Relaxed structures: NbW2Mo4

Films of NbW2Mo4 with (110) faces were cut to different thicknesses. Each has the bulk's composition, and bare surfaces. Indices refer to the conventional cell of the ordered crystal (Fmmm). The in-plane lattice was held at the bulk's, and all atoms relaxed.

The (110) surface of NbW2Mo4 (Fmmm), 3.9 Å film, relaxed in r2SCAN:
21
Lattice="31.4681 0 0 0 2.7471 0 0 0 15.5741" pbc="T T F"
Nb 0 0.847 6.611
Mo 4.49 0.826 6.689
W 8.934 0.836 6.66
Mo 13.383 0.803 6.695
Mo 18.085 0.803 6.695
W 22.534 0.836 6.66
Mo 26.979 0.826 6.689
Mo 2.28 1.832 7.787
W 6.73 1.832 7.787
Mo 11.133 1.832 7.787
Nb 15.734 1.832 7.787
Mo 20.335 1.832 7.787
W 24.739 1.832 7.787
Mo 29.188 1.832 7.787
Mo 4.49 0.091 8.885
W 8.934 0.081 8.914
Mo 13.383 0.113 8.88
Mo 18.085 0.113 8.88
W 22.534 0.081 8.914
Mo 26.979 0.091 8.885
Nb 0 0.07 8.963

The (110) surface of NbW2Mo4 (Fmmm), 3.9 Å film, relaxed in PBEsol:
21
Lattice="31.2708 0 0 0 2.73 0 0 0 15.5741" pbc="T T F"
Nb 0 0.855 6.62
Mo 4.456 0.834 6.692
W 8.881 0.839 6.663
Mo 13.303 0.805 6.699
Mo 17.967 0.805 6.699
W 22.39 0.839 6.663
Mo 26.815 0.834 6.692
Mo 2.267 1.821 7.787
W 6.679 1.821 7.787
Mo 11.069 1.821 7.787
Nb 15.635 1.821 7.787
Mo 20.202 1.821 7.787
W 24.591 1.821 7.787
Mo 29.004 1.821 7.787
Mo 4.456 0.077 8.882
W 8.881 0.073 8.911
Mo 13.303 0.106 8.875
Mo 17.967 0.106 8.875
W 22.39 0.073 8.911
Mo 26.815 0.077 8.882
Nb 0 0.057 8.954

The (110) surface of NbW2Mo4 (Fmmm), 5.1 Å film, relaxed in r2SCAN:
28
Lattice="31.4681 0 0 0 2.7471 0 0 0 16.8611" pbc="T T F"
Mo 13.312 0.818 6.44
Mo 18.156 0.818 6.44
W 8.904 0.781 6.644
W 22.564 0.781 6.644
Mo 4.432 0.78 6.835
Mo 27.036 0.78 6.835
Nb 0 0.797 6.874
Nb 15.734 1.839 7.445
Mo 11.176 1.768 7.654
Mo 20.292 1.768 7.654
W 6.721 1.788 7.819
W 24.747 1.788 7.819
Mo 2.269 1.756 8.084
Mo 29.199 1.756 8.084
Mo 13.465 0.077 8.777
Mo 18.004 0.077 8.777
W 9.013 0.045 9.043
W 22.455 0.045 9.043
Mo 4.558 0.065 9.207
Mo 26.91 0.065 9.207
Nb 0 2.742 9.416
Nb 15.734 1.036 9.987
Mo 11.302 1.053 10.026
Mo 20.166 1.053 10.026
W 6.83 1.052 10.218
W 24.638 1.052 10.218
Mo 2.422 1.015 10.421
Mo 29.046 1.015 10.421

The (110) surface of NbW2Mo4 (Fmmm), 5.1 Å film, relaxed in PBEsol:
28
Lattice="31.2708 0 0 0 2.73 0 0 0 16.8611" pbc="T T F"
Mo 13.24 0.813 6.456
Mo 18.031 0.813 6.456
W 8.852 0.768 6.65
W 22.419 0.768 6.65
Mo 4.399 0.77 6.846
Mo 26.872 0.77 6.846
Nb 0 0.793 6.877
Nb 15.635 1.832 7.458
Mo 11.116 1.76 7.653
Mo 20.155 1.76 7.653
W 6.675 1.78 7.815
W 24.596 1.78 7.815
Mo 2.248 1.751 8.076
Mo 29.023 1.751 8.076
Mo 13.387 0.071 8.786
Mo 17.884 0.071 8.786
W 8.96 0.042 9.047
W 22.311 0.042 9.047
Mo 4.519 0.062 9.208
Mo 26.752 0.062 9.208
Nb 0 2.719 9.403
Nb 15.635 1.029 9.984
Mo 11.236 1.052 10.015
Mo 20.034 1.052 10.015
W 6.784 1.053 10.211
W 24.487 1.053 10.211
Mo 2.396 1.008 10.405
Mo 28.875 1.008 10.405

The (110) surface of NbW2Mo4 (Fmmm), 6.4 Å film, relaxed in r2SCAN:
35
Lattice="31.4681 0 0 0 2.7471 0 0 0 18.1481" pbc="T T F"
Nb 0 0.839 6.556
Mo 4.509 0.869 6.649
W 8.96 0.867 6.649
W 22.508 0.867 6.649
Mo 26.959 0.869 6.649
Mo 13.345 0.865 6.651
Mo 18.123 0.865 6.651
Nb 15.734 1.839 7.727
Mo 2.301 1.791 7.796
W 6.731 1.8 7.788
Mo 11.194 1.764 7.793
Mo 20.274 1.764 7.793
W 24.737 1.8 7.788
Mo 29.167 1.791 7.796
Nb 0 0.001 9.074
Mo 4.507 0.001 9.074
W 8.964 0.001 9.074
Mo 13.451 0.001 9.074
Mo 18.017 0.001 9.074
W 22.505 0.001 9.074
Mo 26.961 0.001 9.074
W 6.731 0.949 10.36
Nb 15.734 0.91 10.422
W 24.737 0.949 10.36
Mo 2.301 0.958 10.352
Mo 11.194 0.985 10.355
Mo 20.274 0.985 10.355
Mo 29.167 0.958 10.352
Mo 4.509 1.88 11.499
W 8.96 1.882 11.499
Mo 13.345 1.885 11.497
Mo 18.123 1.885 11.497
W 22.508 1.882 11.499
Mo 26.959 1.88 11.499
Nb 0 1.91 11.592

The (110) surface of NbW2Mo4 (Fmmm), 6.4 Å film, relaxed in PBEsol:
35
Lattice="31.2708 0 0 0 2.73 0 0 0 18.1481" pbc="T T F"
Nb 0 0.833 6.576
Mo 4.471 0.863 6.665
W 8.906 0.859 6.657
Mo 13.268 0.865 6.67
Mo 18.003 0.865 6.67
W 22.364 0.859 6.657
Mo 26.799 0.863 6.665
Nb 15.635 1.826 7.734
Mo 2.28 1.779 7.798
W 6.685 1.787 7.787
Mo 11.127 1.752 7.793
Mo 20.143 1.752 7.793
W 24.586 1.787 7.787
Mo 28.991 1.779 7.798
Nb 0 0.001 9.074
Mo 4.47 0.001 9.074
W 8.91 0.001 9.074
Mo 13.367 0.001 9.074
Mo 17.904 0.001 9.074
W 22.361 0.001 9.074
Mo 26.8 0.001 9.074
W 6.685 0.945 10.361
Nb 15.635 0.906 10.414
W 24.586 0.945 10.361
Mo 2.28 0.952 10.35
Mo 11.127 0.98 10.355
Mo 20.143 0.98 10.355
Mo 28.991 0.952 10.35
Mo 4.471 1.869 11.483
W 8.906 1.873 11.491
Mo 13.268 1.867 11.478
Mo 18.003 1.867 11.478
W 22.364 1.873 11.491
Mo 26.799 1.869 11.483
Nb 0 1.899 11.572
